Relaxed structures: Cd5S3Se2

Films of Cd5S3Se2 with (11-20) faces were cut to different thicknesses. Each has the bulk's composition, and bare surfaces. Indices refer to the conventional cell of the ordered crystal (R-3m). On the cubic axes of the simpler crystal in which S and Se aren't told apart, (11-20) is of the type {110}. The in-plane lattice was held at the bulk's, and all atoms relaxed.

Cd5S3Se2 (R-3m), relaxed in PBE (Quantum ESPRESSO):
{"group": "R-3m", "cell": {"a": 3.957, "c": 48.593}, "sites": [["Cd", "3a", 0, 0, 0], ["Cd", "6c", 0, 0, 0.1989], ["Cd", "6c", 0, 0, 0.3978], ["S", "3b", 0, 0, 0.5], ["S", "6c", 0, 0, 0.3011], ["Se", "6c", 0, 0, 0.0995]]}

The (11-20) surface of Cd5S3Se2 (R-3m), 4.0 Å film, relaxed in PBE (Quantum ESPRESSO):
20
Lattice="16.3576 0.0003 0 -0.9573 6.7865 0 0 0 14.9776" pbc="T T F"
Se 11.075 2.713 6.218
Se 4.326 4.073 6.218
S 8.179 0 6.448
S 1.462 1.354 6.437
S 13.938 5.433 6.437
Cd 13.017 0.609 7.005
Cd 6.272 1.98 7.02
Cd -0.479 3.393 7.048
Cd 9.129 4.807 7.02
Cd 2.383 6.177 7.005
Cd 0 0 7.929
Cd 9.607 1.414 7.958
Cd 2.862 2.784 7.972
Cd 12.538 4.003 7.972
Cd 5.793 5.373 7.958
S 14.417 2.04 8.541
S 7.7 3.393 8.53
S 0.983 4.747 8.541
Se 4.804 0.68 8.759
Se 10.596 6.107 8.759

The (11-20) surface of Cd5S3Se2 (R-3m), 5.9 Å film, relaxed in PBE (Quantum ESPRESSO):
30
Lattice="16.3576 0.0003 0 -0.9573 6.7865 0 0 0 16.9552" pbc="T T F"
Se 11.054 2.715 6.448
Se 4.347 4.072 6.448
S 8.179 0 6.578
Cd 13.139 0.591 6.613
S 1.374 1.415 6.581
Cd 6.337 2.018 6.61
Cd 9.064 4.769 6.61
S 14.026 5.371 6.581
Cd 2.261 6.196 6.613
Cd -0.479 3.393 6.692
Cd 0 0 8.478
Se 4.79 0.67 8.478
Cd 9.593 1.375 8.478
S 14.428 2.011 8.478
Cd 2.84 2.755 8.478
S 7.7 3.393 8.478
Cd 12.56 4.031 8.478
S 0.972 4.776 8.478
Cd 5.807 5.412 8.478
Se 10.61 6.116 8.478
Cd 13.139 0.591 10.342
Cd 6.337 2.018 10.345
Cd -0.479 3.393 10.263
Cd 9.064 4.769 10.345
Cd 2.261 6.196 10.342
S 8.179 0 10.377
S 1.374 1.415 10.374
S 14.026 5.371 10.374
Se 11.054 2.715 10.507
Se 4.347 4.072 10.507
